Relaxed structures: Ti4SiN2

One point defect at a time was put into Ti4SiN2: Ti-on-Si antisite; N interstitial. The perfect cell has 42 atoms. Its lattice was held, and the atoms relaxed.

A neutral Ti-on-Si antisite in Ti4SiN2 (Cmcm), 42-atom cell, relaxed in r2SCAN:
{"group": "Amm2", "cell": {"a": 10.607, "b": 9.447, "c": 10.128}, "sites": [["N", "4c", 0.1904, 0, 0.702], ["N", "4c", 0.3122, 0, 0.9679], ["N", "8f", 0.1913, 0.1666, 0.1973], ["N", "8f", 0.313, 0.1667, 0.4692], ["Si", "2b", 0.5, 0, 0.226], ["Si", "4d", 0, 0.1764, 0.9435], ["Si", "4e", 0.5, 0.1681, 0.7256], ["Ti", "2a", 0, 0, 0.4396], ["Ti", "2a", 0, 0, 0.7545], ["Ti", "2b", 0.5, 0, 0.9133], ["Ti", "4c", 0.1449, 0, 0.0689], ["Ti", "4c", 0.2494, 0, 0.3323], ["Ti", "4c", 0.3577, 0, 0.5973], ["Ti", "4d", 0, 0.1663, 0.2456], ["Ti", "4e", 0.5, 0.166, 0.4156], ["Ti", "8f", 0.1474, 0.1643, 0.5729], ["Ti", "8f", 0.2524, 0.1678, 0.8331], ["Ti", "8f", 0.3575, 0.1659, 0.0949]]}

A neutral Ti-on-Si antisite in Ti4SiN2 (Cmcm), 42-atom cell, relaxed in PBEsol:
{"group": "Amm2", "cell": {"a": 10.57, "b": 9.369, "c": 10.043}, "sites": [["N", "4c", 0.1898, 0, 0.7021], ["N", "4c", 0.3123, 0, 0.967], ["N", "8f", 0.1908, 0.1666, 0.1981], ["N", "8f", 0.3126, 0.1667, 0.4686], ["Si", "2b", 0.5, 0, 0.2243], ["Si", "4d", 0, 0.1754, 0.9449], ["Si", "4e", 0.5, 0.1682, 0.7234], ["Ti", "2a", 0, 0, 0.4412], ["Ti", "2a", 0, 0, 0.7546], ["Ti", "2b", 0.5, 0, 0.9132], ["Ti", "4c", 0.1458, 0, 0.0698], ["Ti", "4c", 0.2512, 0, 0.3321], ["Ti", "4c", 0.3563, 0, 0.5964], ["Ti", "4d", 0, 0.1662, 0.2465], ["Ti", "4e", 0.5, 0.1661, 0.4159], ["Ti", "8f", 0.1477, 0.1652, 0.5736], ["Ti", "8f", 0.252, 0.1678, 0.8334], ["Ti", "8f", 0.3564, 0.1659, 0.094]]}

A neutral N interstitial in Ti4SiN2 (Cmcm), 42-atom cell, relaxed in r2SCAN:
{"group": "Amm2", "cell": {"a": 10.607, "b": 9.447, "c": 10.128}, "sites": [["N", "2b", 0.5, 0, 0.7551], ["N", "4c", 0.1876, 0, 0.3582], ["N", "4c", 0.3025, 0, 0.6209], ["N", "8f", 0.1889, 0.166, 0.8608], ["N", "8f", 0.3105, 0.17, 0.1335], ["Si", "2a", 0, 0, 0.1045], ["Si", "2b", 0.5, 0, 0.9234], ["Si", "4d", 0, 0.1654, 0.602], ["Si", "4e", 0.5, 0.1728, 0.3834], ["Ti", "2a", 0, 0, 0.4102], ["Ti", "2b", 0.5, 0, 0.563], ["Ti", "4c", 0.1439, 0, 0.7333], ["Ti", "4c", 0.2518, 0, 0.9985], ["Ti", "4c", 0.3563, 0, 0.2614], ["Ti", "4d", 0, 0.1657, 0.9146], ["Ti", "4e", 0.5, 0.1741, 0.0868], ["Ti", "8f", 0.1437, 0.1687, 0.2317], ["Ti", "8f", 0.2483, 0.1674, 0.4946], ["Ti", "8f", 0.3595, 0.157, 0.7596]]}

A neutral N interstitial in Ti4SiN2 (Cmcm), 42-atom cell, relaxed in PBEsol:
{"group": "Amm2", "cell": {"a": 10.57, "b": 9.369, "c": 10.043}, "sites": [["N", "2b", 0.5, 0, 0.7533], ["N", "4c", 0.1876, 0, 0.3592], ["N", "4c", 0.3032, 0, 0.6203], ["N", "8f", 0.1891, 0.1657, 0.8615], ["N", "8f", 0.3108, 0.1702, 0.1329], ["Si", "2a", 0, 0, 0.1068], ["Si", "2b", 0.5, 0, 0.9231], ["Si", "4d", 0, 0.1657, 0.6042], ["Si", "4e", 0.5, 0.1729, 0.3814], ["Ti", "2a", 0, 0, 0.4107], ["Ti", "2b", 0.5, 0, 0.5618], ["Ti", "4c", 0.1449, 0, 0.7342], ["Ti", "4c", 0.2513, 0, 0.9986], ["Ti", "4c", 0.3554, 0, 0.2602], ["Ti", "4d", 0, 0.1655, 0.9144], ["Ti", "4e", 0.5, 0.1744, 0.087], ["Ti", "8f", 0.1447, 0.1686, 0.2331], ["Ti", "8f", 0.2483, 0.1676, 0.4944], ["Ti", "8f", 0.3587, 0.1569, 0.7583]]}
